Relaxed structures: In2Ga2S3Te

One point defect at a time was put into In2Ga2S3Te: Te-on-S antisite (site 3 of 3); In vacancy (site 1 of 2); Ga-on-Te antisite. The perfect cell has 32 atoms. Its lattice was held, and the atoms relaxed.

In2Ga2S3Te (P3m1), relaxed in rVV10:
{"group": "P3m1", "cell": {"a": 3.938, "c": 16.23}, "sites": [["Ga", "1a", 0, 0, 0.3302], ["Ga", "1c", "2/3", "1/3", 0.6764], ["In", "1a", 0, 0, 0.1659], ["In", "1c", "2/3", "1/3", 0.8397], ["S", "1a", 0, 0, 0.9127], ["S", "1c", "2/3", "1/3", 0.0938], ["S", "1c", "2/3", "1/3", 0.3895], ["Te", "1a", 0, 0, 0.5917]]}

In2Ga2S3Te (P3m1), relaxed in r2SCAN+D4:
{"group": "P3m1", "cell": {"a": 3.859, "c": 16.364}, "sites": [["Ga", "1a", 0, 0, 0.3287], ["Ga", "1b", "1/3", "2/3", 0.6777], ["In", "1a", 0, 0, 0.1686], ["In", "1b", "1/3", "2/3", 0.8368], ["S", "1a", 0, 0, 0.9085], ["S", "1b", "1/3", "2/3", 0.0977], ["S", "1b", "1/3", "2/3", 0.3869], ["Te", "1a", 0, 0, 0.5951]]}

A neutral Te-on-S antisite (site 3 of 3) in In2Ga2S3Te (P3m1), 32-atom cell, relaxed in r2SCAN+D3(BJ):
{"group": "P3m1", "cell": {"a": 7.71, "c": 16.293}, "sites": [["Ga", "1a", 0, 0, 0.6753], ["Ga", "1b", "1/3", "2/3", 0.3206], ["Ga", "3d", 0.3313, 0.1656, 0.3193], ["Ga", "3d", 0.5073, 0.0145, 0.6756], ["In", "1a", 0, 0, 0.8361], ["In", "1b", "1/3", "2/3", 0.1612], ["In", "3d", 0.3325, 0.1663, 0.1601], ["In", "3d", 0.5018, 0.0037, 0.8354], ["S", "1a", 0, 0, 0.088], ["S", "1b", "1/3", "2/3", 0.9037], ["S", "3d", 0.0005, 0.5003, 0.089], ["S", "3d", 0.3323, 0.1662, 0.9077], ["S", "3d", 0.3346, 0.1673, 0.6158], ["Te", "1a", 0, 0, 0.4039], ["Te", "1b", "1/3", "2/3", 0.5969], ["Te", "3d", 0.5011, 0.0023, 0.4019]]}

A neutral Te-on-S antisite (site 3 of 3) in In2Ga2S3Te (P3m1), 32-atom cell, relaxed in rVV10:
{"group": "P3m1", "cell": {"a": 7.877, "c": 16.23}, "sites": [["Ga", "1a", 0, 0, 0.322], ["Ga", "1c", "2/3", "1/3", 0.6737], ["Ga", "3d", 0.1743, 0.3486, 0.6743], ["Ga", "3d", 0.5012, 0.0024, 0.3206], ["In", "1a", 0, 0, 0.1591], ["In", "1c", "2/3", "1/3", 0.8382], ["In", "3d", 0.1685, 0.3371, 0.8373], ["In", "3d", 0.5004, 0.0007, 0.158], ["S", "1a", 0, 0, 0.9062], ["S", "1c", "2/3", "1/3", 0.0853], ["S", "3d", 0.0023, 0.5011, 0.613], ["S", "3d", 0.1664, 0.3329, 0.086], ["S", "3d", 0.5006, 0.0012, 0.9104], ["Te", "1a", 0, 0, 0.5947], ["Te", "1c", "2/3", "1/3", 0.4074], ["Te", "3d", 0.168, 0.336, 0.4048]]}

A neutral Te-on-S antisite (site 3 of 3) in In2Ga2S3Te (P3m1), 32-atom cell, relaxed in r2SCAN+D4:
{"group": "P3m1", "cell": {"a": 7.718, "c": 16.364}, "sites": [["Ga", "1a", 0, 0, 0.3204], ["Ga", "1c", "2/3", "1/3", 0.6756], ["Ga", "3d", 0.1738, 0.3477, 0.6758], ["Ga", "3d", 0.501, 0.0019, 0.3192], ["In", "1a", 0, 0, 0.1615], ["In", "1c", "2/3", "1/3", 0.8359], ["In", "3d", 0.1684, 0.3369, 0.8351], ["In", "3d", 0.5004, 0.0008, 0.1604], ["S", "1a", 0, 0, 0.9031], ["S", "1c", "2/3", "1/3", 0.0888], ["S", "3d", 0.0013, 0.5006, 0.6164], ["S", "3d", 0.1664, 0.3328, 0.0897], ["S", "3d", 0.5005, 0.0009, 0.9069], ["Te", "1a", 0, 0, 0.5972], ["Te", "1c", "2/3", "1/3", 0.4033], ["Te", "3d", 0.1677, 0.3355, 0.4014]]}

A neutral In vacancy (site 1 of 2) in In2Ga2S3Te (P3m1), 32-atom cell, spin-polarized, relaxed in r2SCAN+D3(BJ):
{"group": "P3m1", "cell": {"a": 7.71, "c": 16.293}, "sites": [["Ga", "1a", 0, 0, 0.6253], ["Ga", "1b", "1/3", "2/3", 0.3207], ["Ga", "3d", 0.0155, 0.5077, 0.6842], ["Ga", "3d", 0.3361, 0.1681, 0.3214], ["In", "1b", "1/3", "2/3", 0.1601], ["In", "3d", 0.3325, 0.1663, 0.1607], ["In", "3d", 0.5066, 0.0132, 0.8491], ["S", "1a", 0, 0, 0.0891], ["S", "1b", "1/3", "2/3", 0.6144], ["S", "1b", "1/3", "2/3", 0.9067], ["S", "3d", 0.2967, 0.1483, 0.8884], ["S", "3d", 0.3362, 0.1681, 0.6172], ["S", "3d", 0.5005, 0.001, 0.0893], ["Te", "1a", 0, 0, 0.4036], ["Te", "3d", 0.001, 0.5005, 0.405]]}

A neutral In vacancy (site 1 of 2) in In2Ga2S3Te (P3m1), 32-atom cell, spin-polarized, relaxed in rVV10 (doubtful):
{"group": "P3m1", "cell": {"a": 7.877, "c": 16.23}, "sites": [["Ga", "1a", 0, 0, 0.6183], ["Ga", "1b", "1/3", "2/3", 0.3233], ["Ga", "3d", 0.0149, 0.5075, 0.683], ["Ga", "3d", 0.3382, 0.1691, 0.3232], ["In", "1b", "1/3", "2/3", 0.159], ["In", "3d", 0.3329, 0.1664, 0.1585], ["In", "3d", 0.5077, 0.0154, 0.8526], ["S", "1a", 0, 0, 0.0861], ["S", "1b", "1/3", "2/3", 0.6118], ["S", "1b", "1/3", "2/3", 0.9082], ["S", "3d", 0.296, 0.148, 0.8916], ["S", "3d", 0.336, 0.168, 0.6133], ["S", "3d", 0.5001, 0.0002, 0.0864], ["Te", "1a", 0, 0, 0.4056], ["Te", "3d", 0.001, 0.5005, 0.4093]]}

A neutral In vacancy (site 1 of 2) in In2Ga2S3Te (P3m1), 32-atom cell, spin-polarized, relaxed in r2SCAN+D4:
{"group": "P3m1", "cell": {"a": 7.718, "c": 16.364}, "sites": [["Ga", "1a", 0, 0, 0.6263], ["Ga", "1b", "1/3", "2/3", 0.3206], ["Ga", "3d", 0.0155, 0.5078, 0.6843], ["Ga", "3d", 0.336, 0.168, 0.3212], ["In", "1b", "1/3", "2/3", 0.1606], ["In", "3d", 0.3326, 0.1663, 0.1611], ["In", "3d", 0.5066, 0.0132, 0.8487], ["S", "1a", 0, 0, 0.0899], ["S", "1b", "1/3", "2/3", 0.6148], ["S", "1b", "1/3", "2/3", 0.9059], ["S", "3d", 0.2969, 0.1484, 0.8875], ["S", "3d", 0.3358, 0.1679, 0.6176], ["S", "3d", 0.5005, 0.0009, 0.0901], ["Te", "1a", 0, 0, 0.403], ["Te", "3d", 0.001, 0.5005, 0.4044]]}

A neutral Ga-on-Te antisite in In2Ga2S3Te (P3m1), 32-atom cell, spin-polarized, relaxed in r2SCAN+D3(BJ):
{"group": "P3m1", "cell": {"a": 7.71, "c": 16.293}, "sites": [["Ga", "1a", 0, 0, 0.3588], ["Ga", "1a", 0, 0, 0.6722], ["Ga", "1b", "1/3", "2/3", 0.3246], ["Ga", "3d", 0.3497, 0.1749, 0.3252], ["Ga", "3d", 0.5003, 0.0006, 0.6712], ["In", "1a", 0, 0, 0.833], ["In", "1b", "1/3", "2/3", 0.164], ["In", "3d", 0.3424, 0.1712, 0.1644], ["In", "3d", 0.5004, 0.0008, 0.8322], ["S", "1a", 0, 0, 0.0986], ["S", "1b", "1/3", "2/3", 0.6137], ["S", "1b", "1/3", "2/3", 0.9029], ["S", "3d", 0.003, 0.5015, 0.0899], ["S", "3d", 0.3316, 0.1658, 0.6126], ["S", "3d", 0.3336, 0.1668, 0.904], ["Te", "3d", 0.0028, 0.5014, 0.4111]]}

A neutral Ga-on-Te antisite in In2Ga2S3Te (P3m1), 32-atom cell, spin-polarized, relaxed in rVV10:
{"group": "P3m1", "cell": {"a": 7.877, "c": 16.23}, "sites": [["Ga", "1b", "1/3", "2/3", 0.3703], ["Ga", "1b", "1/3", "2/3", 0.6702], ["Ga", "1c", "2/3", "1/3", 0.3261], ["Ga", "3d", 0.1598, 0.3196, 0.327], ["Ga", "3d", 0.3326, 0.1663, 0.669], ["In", "1b", "1/3", "2/3", 0.8346], ["In", "1c", "2/3", "1/3", 0.1619], ["In", "3d", 0.1634, 0.3267, 0.162], ["In", "3d", 0.3322, 0.1661, 0.8337], ["S", "1b", "1/3", "2/3", 0.0935], ["S", "1c", "2/3", "1/3", 0.6107], ["S", "1c", "2/3", "1/3", 0.9052], ["S", "3d", 0.1665, 0.333, 0.9065], ["S", "3d", 0.1679, 0.3359, 0.6091], ["S", "3d", 0.3362, 0.1681, 0.0872], ["Te", "3d", 0.3357, 0.1679, 0.4147]]}

A neutral Ga-on-Te antisite in In2Ga2S3Te (P3m1), 32-atom cell, spin-polarized, relaxed in r2SCAN+D4:
{"group": "P3m1", "cell": {"a": 7.718, "c": 16.364}, "sites": [["Ga", "1a", 0, 0, 0.3585], ["Ga", "1a", 0, 0, 0.6722], ["Ga", "1b", "1/3", "2/3", 0.3245], ["Ga", "3d", 0.3498, 0.1749, 0.3253], ["Ga", "3d", 0.5003, 0.0005, 0.6712], ["In", "1a", 0, 0, 0.8324], ["In", "1b", "1/3", "2/3", 0.1643], ["In", "3d", 0.3426, 0.1713, 0.165], ["In", "3d", 0.5004, 0.0007, 0.8316], ["S", "1a", 0, 0, 0.0998], ["S", "1b", "1/3", "2/3", 0.614], ["S", "1b", "1/3", "2/3", 0.9021], ["S", "3d", 0.0028, 0.5014, 0.0908], ["S", "3d", 0.3316, 0.1658, 0.613], ["S", "3d", 0.3335, 0.1668, 0.9031], ["Te", "3d", 0.0029, 0.5014, 0.4107]]}
